Relaxed structures: TeBr3

Hydrostatic pressure was applied to TeBr3. The atoms and the lattice relaxed at each pressure.

TeBr3 (Cm), relaxed in rVV10 (our DFT code):
{"group": "Cm", "cell": {"a": 6.826, "b": 11.798, "c": 7.111, "beta": 108.73}, "sites": [["Br", "2a", 0.1623, 0.5, 0.7104], ["Br", "2a", 0.3251, 0.5, 0.2666], ["Br", "4b", 0.1742, 0.1619, 0.7279], ["Br", "4b", 0.3405, 0.1652, 0.2906], ["Te", "4b", 0.497, 0.3776, 0.0005]]}

TeBr3 (Cm), relaxed in r2SCAN+D3(BJ) (our DFT code):
{"group": "Cm", "cell": {"a": 6.856, "b": 11.81, "c": 7.187, "beta": 108.79}, "sites": [["Br", "2a", 0.1726, 0.5, 0.7158], ["Br", "2a", 0.3346, 0.5, 0.262], ["Br", "4b", 0.1692, 0.1599, 0.7361], ["Br", "4b", 0.3327, 0.1617, 0.282], ["Te", "4b", 0.4999, 0.3804, 0.0004]]}

TeBr3 (Cm), relaxed in LDA (VASP):
{"group": "Cm", "cell": {"a": 6.657, "b": 11.312, "c": 6.877, "beta": 108.42}, "sites": [["Br", "2a", 0.164, 0.5, 0.71], ["Br", "2a", 0.329, 0.5, 0.2715], ["Br", "4b", 0.1736, 0.1634, 0.7244], ["Br", "4b", 0.3416, 0.1659, 0.2917], ["Te", "4b", 0.4937, 0.375, 0.0007]]}

TeBr3 (Cm), relaxed in SCAN+rVV10 (VASP):
{"group": "Cm", "cell": {"a": 6.822, "b": 11.705, "c": 7.131, "beta": 108.59}, "sites": [["Br", "2a", 0.1706, 0.5, 0.7166], ["Br", "2a", 0.3333, 0.5, 0.2637], ["Br", "4b", 0.1702, 0.1621, 0.7327], ["Br", "4b", 0.3346, 0.1636, 0.2841], ["Te", "4b", 0.4985, 0.3791, 0.0005]]}

TeBr3 (Cm), relaxed in r2SCAN+D4 (VASP):
{"group": "Cm", "cell": {"a": 6.875, "b": 11.822, "c": 7.202, "beta": 108.77}, "sites": [["Br", "2a", 0.1743, 0.5, 0.7166], ["Br", "2a", 0.3353, 0.5, 0.2613], ["Br", "4b", 0.169, 0.16, 0.7369], ["Br", "4b", 0.3318, 0.1616, 0.2813], ["Te", "4b", 0.4998, 0.3805, 0.0004]]}

TeBr3 (Cm), relaxed in optB88-vdW (CP2K):
{"group": "Cm", "cell": {"a": 6.889, "b": 11.927, "c": 7.157, "beta": 108.73}, "sites": [["Br", "2a", 0.1634, 0.5, 0.7113], ["Br", "2a", 0.3249, 0.5, 0.2658], ["Br", "4b", 0.1745, 0.162, 0.7279], ["Br", "4b", 0.3398, 0.1657, 0.2906], ["Te", "4b", 0.497, 0.3779, 0.0004]]}

TeBr3 (Cm), at 0.5 GPa, relaxed in HSE06+D3 (VASP):
{"group": "Cm", "cell": {"a": 6.834, "b": 11.822, "c": 7.198, "beta": 108.82}, "sites": [["Br", "2a", 0.1753, 0.5, 0.7166], ["Br", "2a", 0.334, 0.5, 0.2582], ["Br", "4b", 0.1713, 0.1585, 0.7416], ["Br", "4b", 0.3297, 0.1604, 0.2785], ["Te", "4b", 0.4998, 0.3819, 0]]}

TeBr3 (Cm), at 0.5 GPa, relaxed in rVV10 (our DFT code):
{"group": "Cm", "cell": {"a": 6.754, "b": 11.673, "c": 7.04, "beta": 108.56}, "sites": [["Br", "2a", 0.158, 0.5, 0.7107], ["Br", "2a", 0.3233, 0.5, 0.2697], ["Br", "4b", 0.1748, 0.1618, 0.7245], ["Br", "4b", 0.3441, 0.1653, 0.292], ["Te", "4b", 0.4959, 0.3765, 0.0007]]}

TeBr3 (Cm), at 0.5 GPa, relaxed in r2SCAN+D3(BJ) (our DFT code):
{"group": "Cm", "cell": {"a": 6.753, "b": 11.659, "c": 7.09, "beta": 108.65}, "sites": [["Br", "2a", 0.1672, 0.5, 0.7146], ["Br", "2a", 0.3311, 0.5, 0.2653], ["Br", "4b", 0.1706, 0.1603, 0.732], ["Br", "4b", 0.3372, 0.1624, 0.2849], ["Te", "4b", 0.4985, 0.3791, 0.0007]]}

TeBr3 (Cm), at 0.5 GPa, relaxed in LDA (VASP):
{"group": "Cm", "cell": {"a": 6.588, "b": 11.218, "c": 6.821, "beta": 108.35}, "sites": [["Br", "2a", 0.1595, 0.5, 0.7099], ["Br", "2a", 0.3269, 0.5, 0.2739], ["Br", "4b", 0.1744, 0.1631, 0.7216], ["Br", "4b", 0.3451, 0.1658, 0.2932], ["Te", "4b", 0.4926, 0.3741, 0.0008]]}

TeBr3 (Cm), at 0.5 GPa, relaxed in SCAN+rVV10 (VASP):
{"group": "Cm", "cell": {"a": 6.723, "b": 11.586, "c": 7.052, "beta": 108.45}, "sites": [["Br", "2a", 0.1648, 0.5, 0.7166], ["Br", "2a", 0.3317, 0.5, 0.2681], ["Br", "4b", 0.1703, 0.1625, 0.729], ["Br", "4b", 0.34, 0.1638, 0.2853], ["Te", "4b", 0.4969, 0.378, 0.0009]]}

TeBr3 (Cm), at 0.5 GPa, relaxed in r2SCAN+D4 (VASP):
{"group": "Cm", "cell": {"a": 6.766, "b": 11.674, "c": 7.102, "beta": 108.65}, "sites": [["Br", "2a", 0.1684, 0.5, 0.7149], ["Br", "2a", 0.3317, 0.5, 0.2646], ["Br", "4b", 0.1706, 0.1603, 0.7327], ["Br", "4b", 0.3364, 0.1624, 0.2844], ["Te", "4b", 0.4984, 0.3792, 0.0006]]}

TeBr3 (Cm), at 0.5 GPa, relaxed in optB88-vdW (CP2K):
{"group": "Cm", "cell": {"a": 6.804, "b": 11.79, "c": 7.072, "beta": 108.41}, "sites": [["Br", "2a", 0.1753, 0, 0.7284], ["Br", "2a", 0.3427, 0, 0.2866], ["Br", "4b", 0.1554, 0.3346, 0.7091], ["Br", "4b", 0.3258, 0.3377, 0.2767], ["Te", "4b", 0.0044, 0.1232, 0.9993]]}

TeBr3 (Cm), at 1 GPa, relaxed in HSE06+D3 (VASP):
{"group": "Cm", "cell": {"a": 6.727, "b": 11.657, "c": 7.087, "beta": 108.63}, "sites": [["Br", "2a", 0.1685, 0, 0.7371], ["Br", "2a", 0.3307, 0, 0.2842], ["Br", "4b", 0.1653, 0.3386, 0.7188], ["Br", "4b", 0.328, 0.3408, 0.2634], ["Te", "4b", 0.0017, 0.1196, 0.9996]]}

TeBr3 (Cm), at 1 GPa, relaxed in rVV10 (our DFT code):
{"group": "Cm", "cell": {"a": 6.698, "b": 11.565, "c": 6.982, "beta": 108.39}, "sites": [["Br", "2a", 0.1546, 0.5, 0.7115], ["Br", "2a", 0.3221, 0.5, 0.2726], ["Br", "4b", 0.1751, 0.1619, 0.7216], ["Br", "4b", 0.347, 0.1652, 0.2929], ["Te", "4b", 0.495, 0.3756, 0.0009]]}

TeBr3 (Cm), at 1 GPa, relaxed in r2SCAN+D3(BJ) (our DFT code):
{"group": "Cm", "cell": {"a": 6.68, "b": 11.538, "c": 7.019, "beta": 108.51}, "sites": [["Br", "2a", 0.1632, 0.5, 0.7142], ["Br", "2a", 0.329, 0.5, 0.268], ["Br", "4b", 0.1713, 0.1606, 0.7287], ["Br", "4b", 0.3405, 0.1628, 0.2868], ["Te", "4b", 0.4975, 0.378, 0.0009]]}

TeBr3 (Cm), at 1 GPa, relaxed in LDA (VASP):
{"group": "Cm", "cell": {"a": 6.535, "b": 11.129, "c": 6.774, "beta": 108.24}, "sites": [["Br", "2a", 0.1565, 0.5, 0.7098], ["Br", "2a", 0.3249, 0.5, 0.2757], ["Br", "4b", 0.1752, 0.1629, 0.7193], ["Br", "4b", 0.3477, 0.1656, 0.2945], ["Te", "4b", 0.4919, 0.3732, 0.001]]}

TeBr3 (Cm), at 1 GPa, relaxed in SCAN+rVV10 (VASP):
{"group": "Cm", "cell": {"a": 6.659, "b": 11.479, "c": 6.989, "beta": 108.38}, "sites": [["Br", "2a", 0.1606, 0.5, 0.7155], ["Br", "2a", 0.3305, 0.5, 0.2707], ["Br", "4b", 0.1718, 0.1623, 0.7264], ["Br", "4b", 0.3424, 0.1641, 0.2872], ["Te", "4b", 0.4956, 0.3771, 0.0007]]}

TeBr3 (Cm), at 1 GPa, relaxed in r2SCAN+D4 (VASP):
{"group": "Cm", "cell": {"a": 6.691, "b": 11.552, "c": 7.031, "beta": 108.56}, "sites": [["Br", "2a", 0.1642, 0.5, 0.7143], ["Br", "2a", 0.3295, 0.5, 0.2671], ["Br", "4b", 0.1713, 0.1605, 0.7295], ["Br", "4b", 0.3399, 0.1629, 0.2865], ["Te", "4b", 0.4973, 0.3781, 0.0008]]}

TeBr3 (Cm), at 1 GPa, relaxed in optB88-vdW (CP2K):
{"group": "Cm", "cell": {"a": 6.746, "b": 11.667, "c": 7.009, "beta": 108.25}, "sites": [["Br", "2a", 0.1539, 0.5, 0.7135], ["Br", "2a", 0.3229, 0.5, 0.2743], ["Br", "4b", 0.1751, 0.1624, 0.7206], ["Br", "4b", 0.3475, 0.1653, 0.2921], ["Te", "4b", 0.4945, 0.3757, 0.0009]]}

TeBr3 (Cm), at 1.5 GPa, relaxed in HSE06+D3 (VASP):
{"group": "Cm", "cell": {"a": 6.65, "b": 11.527, "c": 7.008, "beta": 108.52}, "sites": [["Br", "2a", 0.1704, 0, 0.7339], ["Br", "2a", 0.3351, 0, 0.2849], ["Br", "4b", 0.1617, 0.3379, 0.7166], ["Br", "4b", 0.3274, 0.3403, 0.267], ["Te", "4b", 0.0028, 0.1208, 0.9994]]}

TeBr3 (Cm), at 1.5 GPa, relaxed in rVV10 (our DFT code):
{"group": "Cm", "cell": {"a": 6.653, "b": 11.47, "c": 6.933, "beta": 108.24}, "sites": [["Br", "2a", 0.1519, 0.5, 0.7124], ["Br", "2a", 0.3214, 0.5, 0.275], ["Br", "4b", 0.1752, 0.1619, 0.7191], ["Br", "4b", 0.3493, 0.165, 0.2936], ["Te", "4b", 0.4942, 0.3748, 0.001]]}

TeBr3 (Cm), at 1.5 GPa, relaxed in r2SCAN+D3(BJ) (our DFT code):
{"group": "Cm", "cell": {"a": 6.622, "b": 11.434, "c": 6.962, "beta": 108.4}, "sites": [["Br", "2a", 0.1602, 0.5, 0.7141], ["Br", "2a", 0.3274, 0.5, 0.2702], ["Br", "4b", 0.1718, 0.1608, 0.7261], ["Br", "4b", 0.3431, 0.1631, 0.2883], ["Te", "4b", 0.4967, 0.3771, 0.001]]}

TeBr3 (Cm), at 1.5 GPa, relaxed in LDA (VASP):
{"group": "Cm", "cell": {"a": 6.491, "b": 11.05, "c": 6.735, "beta": 108.09}, "sites": [["Br", "2a", 0.1538, 0.5, 0.7105], ["Br", "2a", 0.3238, 0.5, 0.2776], ["Br", "4b", 0.1756, 0.1628, 0.7171], ["Br", "4b", 0.3498, 0.1653, 0.2952], ["Te", "4b", 0.4912, 0.3725, 0.0011]]}

TeBr3 (Cm), at 1.5 GPa, relaxed in SCAN+rVV10 (VASP):
{"group": "Cm", "cell": {"a": 6.611, "b": 11.377, "c": 6.94, "beta": 108.38}, "sites": [["Br", "2a", 0.1592, 0.5, 0.7137], ["Br", "2a", 0.3256, 0.5, 0.2699], ["Br", "4b", 0.1738, 0.1618, 0.7251], ["Br", "4b", 0.3441, 0.1646, 0.2899], ["Te", "4b", 0.4951, 0.3761, 0.0008]]}

TeBr3 (Cm), at 1.5 GPa, relaxed in r2SCAN+D4 (VASP):
{"group": "Cm", "cell": {"a": 6.631, "b": 11.448, "c": 6.972, "beta": 108.44}, "sites": [["Br", "2a", 0.161, 0.5, 0.7142], ["Br", "2a", 0.3279, 0.5, 0.2694], ["Br", "4b", 0.1718, 0.1607, 0.7267], ["Br", "4b", 0.3427, 0.1631, 0.288], ["Te", "4b", 0.4965, 0.3771, 0.001]]}

TeBr3 (Cm), at 1.5 GPa, relaxed in optB88-vdW (CP2K):
{"group": "Cm", "cell": {"a": 6.698, "b": 11.559, "c": 6.952, "beta": 108.01}, "sites": [["Br", "2a", 0.1505, 0.5, 0.7153], ["Br", "2a", 0.3227, 0.5, 0.2778], ["Br", "4b", 0.1749, 0.1626, 0.7174], ["Br", "4b", 0.3502, 0.1648, 0.2925], ["Te", "4b", 0.4937, 0.3748, 0.0011]]}

TeBr3 (Cm), at 2 GPa, relaxed in HSE06+D3 (VASP):
{"group": "Cm", "cell": {"a": 6.588, "b": 11.414, "c": 6.94, "beta": 108.4}, "sites": [["Br", "2a", 0.1719, 0, 0.7312], ["Br", "2a", 0.3385, 0, 0.2853], ["Br", "4b", 0.1587, 0.3373, 0.7149], ["Br", "4b", 0.3269, 0.3398, 0.2701], ["Te", "4b", 0.0038, 0.1219, 0.9993]]}

TeBr3 (Cm), at 2 GPa, relaxed in rVV10 (our DFT code):
{"group": "Cm", "cell": {"a": 6.615, "b": 11.383, "c": 6.891, "beta": 108.1}, "sites": [["Br", "2a", 0.1496, 0.5, 0.7132], ["Br", "2a", 0.3208, 0.5, 0.2771], ["Br", "4b", 0.1753, 0.162, 0.717], ["Br", "4b", 0.3513, 0.1648, 0.2942], ["Te", "4b", 0.4936, 0.374, 0.0011]]}

TeBr3 (Cm), at 2 GPa, relaxed in r2SCAN+D3(BJ) (our DFT code):
{"group": "Cm", "cell": {"a": 6.575, "b": 11.342, "c": 6.913, "beta": 108.3}, "sites": [["Br", "2a", 0.1576, 0.5, 0.7141], ["Br", "2a", 0.3262, 0.5, 0.272], ["Br", "4b", 0.1722, 0.1609, 0.7238], ["Br", "4b", 0.3453, 0.1632, 0.2895], ["Te", "4b", 0.496, 0.3762, 0.0011]]}

TeBr3 (Cm), at 2 GPa, relaxed in LDA (VASP):
{"group": "Cm", "cell": {"a": 6.453, "b": 10.977, "c": 6.7, "beta": 108.01}, "sites": [["Br", "2a", 0.1515, 0.5, 0.7109], ["Br", "2a", 0.3229, 0.5, 0.2792], ["Br", "4b", 0.1758, 0.1627, 0.7152], ["Br", "4b", 0.3518, 0.1651, 0.296], ["Te", "4b", 0.4906, 0.3718, 0.0012]]}

TeBr3 (Cm), at 2 GPa, relaxed in SCAN+rVV10 (VASP):
{"group": "Cm", "cell": {"a": 6.571, "b": 11.284, "c": 6.895, "beta": 108.35}, "sites": [["Br", "2a", 0.1578, 0.5, 0.7128], ["Br", "2a", 0.3229, 0.5, 0.2704], ["Br", "4b", 0.1745, 0.1615, 0.7232], ["Br", "4b", 0.346, 0.1649, 0.2917], ["Te", "4b", 0.4945, 0.3753, 0.001]]}

TeBr3 (Cm), at 2 GPa, relaxed in r2SCAN+D4 (VASP):
{"group": "Cm", "cell": {"a": 6.584, "b": 11.353, "c": 6.921, "beta": 108.32}, "sites": [["Br", "2a", 0.1586, 0.5, 0.7141], ["Br", "2a", 0.3264, 0.5, 0.2714], ["Br", "4b", 0.1723, 0.1609, 0.7243], ["Br", "4b", 0.3448, 0.1633, 0.2894], ["Te", "4b", 0.4958, 0.3763, 0.0011]]}

TeBr3 (Cm), at 2 GPa, relaxed in optB88-vdW (CP2K):
{"group": "Cm", "cell": {"a": 6.657, "b": 11.468, "c": 6.908, "beta": 107.93}, "sites": [["Br", "2a", 0.1482, 0.5, 0.7153], ["Br", "2a", 0.3218, 0.5, 0.2796], ["Br", "4b", 0.1754, 0.1624, 0.7155], ["Br", "4b", 0.352, 0.1648, 0.2934], ["Te", "4b", 0.4929, 0.374, 0.0011]]}
